Relaxed structures: NbAs2

Films of NbAs2 with (100) faces were cut to different thicknesses. Each has the bulk's composition, and bare surfaces. The in-plane lattice was held at the bulk's, and all atoms relaxed.

The (100) surface of NbAs2 (C2/m), 4.1 Å film, relaxed in PBE (Quantum ESPRESSO):
6
Lattice="7.873 0 0 0 3.4147 0 0 0 15.5497" pbc="T T F"
As 0.877 1.707 6.117
As 4.639 0 6.86
Nb 7.485 0 7.663
Nb 2.709 1.707 7.887
As 5.554 1.707 8.689
As 1.443 0 9.433
